Relaxed structures: Ti5Ni6Al

In Ti5Ni6Al, a fraction x of the Ni atoms was replaced by Pd. Every composition used one cell of 12 atoms with 6 of these sites, and the atoms and the lattice relaxed.

Ti5Ni6Al (Immm), relaxed in r2SCAN (VASP):
{"group": "Immm", "cell": {"a": 4.066, "b": 6.385, "c": 12.048}, "sites": [["Al", "2d", 0, 0.5, 0], ["Ni", "4h", 0, 0.2203, 0.5], ["Ni", "8l", 0, 0.2736, 0.1701], ["Ti", "2a", 0, 0, 0], ["Ti", "4i", 0, 0, 0.3256], ["Ti", "4j", 0, 0.5, 0.3466]]}

Ti5Ni6Al (Immm), relaxed in PBEsol (VASP):
{"group": "Immm", "cell": {"a": 4.033, "b": 6.37, "c": 11.948}, "sites": [["Al", "2d", 0, 0.5, 0], ["Ni", "4h", 0, 0.2208, 0.5], ["Ni", "8l", 0, 0.2717, 0.1702], ["Ti", "2a", 0, 0, 0], ["Ti", "4i", 0, 0, 0.3247], ["Ti", "4j", 0, 0.5, 0.3476]]}

Ti5Ni4Pd2Al (Imm2), spin-polarized, relaxed in PBEsol (VASP):
{"group": "Imm2", "cell": {"a": 4.082, "b": 11.972, "c": 6.643}, "sites": [["Al", "2a", 0, 0, 0.5197], ["Ni", "2b", 0, 0.5, 0.2157], ["Ni", "2b", 0, 0.5, 0.7846], ["Ni", "4d", 0, 0.1768, 0.7317], ["Pd", "4d", 0, 0.1618, 0.2682], ["Ti", "2a", 0, 0, 0.9787], ["Ti", "4d", 0, 0.3254, 0.0084], ["Ti", "4d", 0, 0.3539, 0.4924]]}

Ti5Ni3Pd3Al (Imm2), relaxed in PBEsol (VASP):
{"group": "Imm2", "cell": {"a": 4.061, "b": 11.954, "c": 6.864}, "sites": [["Al", "2a", 0, 0, 0.4989], ["Ni", "2b", 0, 0.5, 0.2199], ["Ni", "4d", 0, 0.1706, 0.268], ["Pd", "2b", 0, 0.5, 0.7849], ["Pd", "4d", 0, 0.1664, 0.7304], ["Ti", "2a", 0, 0, 0.0034], ["Ti", "4d", 0, 0.3184, 0.9994], ["Ti", "4d", 0, 0.3525, 0.4987]]}

Ti5Pd6Al (Immm), relaxed in PBEsol (VASP):
{"group": "Immm", "cell": {"a": 4.035, "b": 7.375, "c": 11.949}, "sites": [["Al", "2d", 0, 0.5, 0], ["Pd", "4h", 0, 0.2171, 0.5], ["Pd", "8l", 0, 0.2616, 0.1669], ["Ti", "2a", 0, 0, 0], ["Ti", "4i", 0, 0, 0.3162], ["Ti", "4j", 0, 0.5, 0.352]]}
